Relaxed structures: BAsO4

One point defect at a time was put into BAsO4: B vacancy; As vacancy. The perfect cell has 30 atoms. Its lattice was held, and the atoms relaxed.

A neutral B vacancy in BAsO4 (I-4), 30-atom cell, spin-polarized, relaxed in r2SCAN (VASP):
{"group": "C2", "cell": {"a": 14.216, "b": 6.824, "c": 10.052, "beta": 135.0}, "sites": [["As", "2b", 0, 0.2061, 0.5], ["As", "4c", 0.0918, 0.6832, 0.2772], ["As", "4c", 0.1921, 0.2095, 0.109], ["B", "4c", 0.1161, 0.4597, 0.8155], ["B", "4c", 0.1872, 0.9398, 0.5773], ["O", "4c", 0.0001, 0.5962, 0.6871], ["O", "4c", 0.0288, 0.7669, 0.9612], ["O", "4c", 0.0742, 0.0731, 0.4527], ["O", "4c", 0.0936, 0.3599, 0.9187], ["O", "4c", 0.1005, 0.112, 0.1408], ["O", "4c", 0.1196, 0.3382, 0.697], ["O", "4c", 0.1716, 0.8135, 0.6781], ["O", "4c", 0.1836, 0.5373, 0.2714], ["O", "4c", 0.1988, 0.8414, 0.457], ["O", "4c", 0.2428, 0.5621, 0.9472]]}

A neutral As vacancy in BAsO4 (I-4), 30-atom cell, spin-polarized, relaxed in r2SCAN (VASP):
{"group": "I-4", "cell": {"a": 10.052, "c": 6.824}, "sites": [["As", "8g", 0.1317, 0.2992, 0.4963], ["B", "2c", 0, 0.5, 0.25], ["B", "8g", 0.0661, 0.8207, 0.7581], ["O", "8g", 0.0099, 0.3774, 0.368], ["O", "8g", 0.0288, 0.0632, 0.2246], ["O", "8g", 0.0607, 0.2352, 0.6992], ["O", "8g", 0.0986, 0.7605, 0.9505], ["O", "8g", 0.1735, 0.7916, 0.6217]]}

A neutral As vacancy in BAsO4 (I-4), 30-atom cell, spin-polarized, relaxed in PBEsol (VASP):
{"group": "I-4", "cell": {"a": 10.114, "c": 6.809}, "sites": [["As", "8g", 0.1321, 0.299, 0.4975], ["B", "2c", 0, 0.5, 0.25], ["B", "8g", 0.0659, 0.8212, 0.7579], ["O", "8g", 0.0096, 0.3774, 0.3676], ["O", "8g", 0.0289, 0.0625, 0.226], ["O", "8g", 0.0605, 0.237, 0.704], ["O", "8g", 0.1003, 0.7633, 0.9519], ["O", "8g", 0.1712, 0.7914, 0.6188]]}
